Relaxed structures: MgCdZn2O4

Shear strain was applied to MgCdZn2O4 between [001] and [010]. The strain is the decrease of the right angle between them, in hundredths of a radian. Indices refer to the conventional cell of the ordered crystal (Amm2). Only the atoms relaxed in the strained cells.

MgCdZn2O4 (Amm2), +0.75% shear strain between [001] and [010], relaxed in PBEsol (VASP):
{"group": "Pm", "cell": {"a": 5.679, "b": 3.319, "c": 5.722, "beta": 92.92}, "sites": [["Cd", "1a", 0.3185, 0, 0.6811], ["Mg", "1a", 0.6846, 0, 0.3151], ["O", "1a", 0.3287, 0, 0.2936], ["O", "1a", 0.7097, 0, 0.6686], ["O", "1b", 0.1604, 0.5, 0.843], ["O", "1b", 0.8134, 0.5, 0.1835], ["Zn", "1b", 0.1719, 0.5, 0.1874], ["Zn", "1b", 0.8129, 0.5, 0.8277]]}

MgCdZn2O4 (Amm2), +1.5% shear strain between [001] and [010], relaxed in PBEsol (VASP):
{"group": "Pm", "cell": {"a": 5.658, "b": 3.319, "c": 5.743, "beta": 92.92}, "sites": [["Cd", "1a", 0.3179, 0, 0.6807], ["Mg", "1a", 0.6846, 0, 0.3151], ["O", "1a", 0.3276, 0, 0.2949], ["O", "1a", 0.711, 0, 0.6677], ["O", "1b", 0.1618, 0.5, 0.8444], ["O", "1b", 0.8122, 0.5, 0.1823], ["Zn", "1b", 0.172, 0.5, 0.1872], ["Zn", "1b", 0.8128, 0.5, 0.8277]]}

MgCdZn2O4 (Amm2), +2.25% shear strain between [001] and [010], relaxed in PBEsol (VASP):
{"group": "Pm", "cell": {"a": 5.637, "b": 3.319, "c": 5.765, "beta": 92.92}, "sites": [["Cd", "1a", 0.3172, 0, 0.6801], ["Mg", "1a", 0.6848, 0, 0.3152], ["O", "1a", 0.3266, 0, 0.2962], ["O", "1a", 0.7123, 0, 0.6667], ["O", "1b", 0.1632, 0.5, 0.8457], ["O", "1b", 0.811, 0.5, 0.1812], ["Zn", "1b", 0.1721, 0.5, 0.187], ["Zn", "1b", 0.8126, 0.5, 0.8278]]}
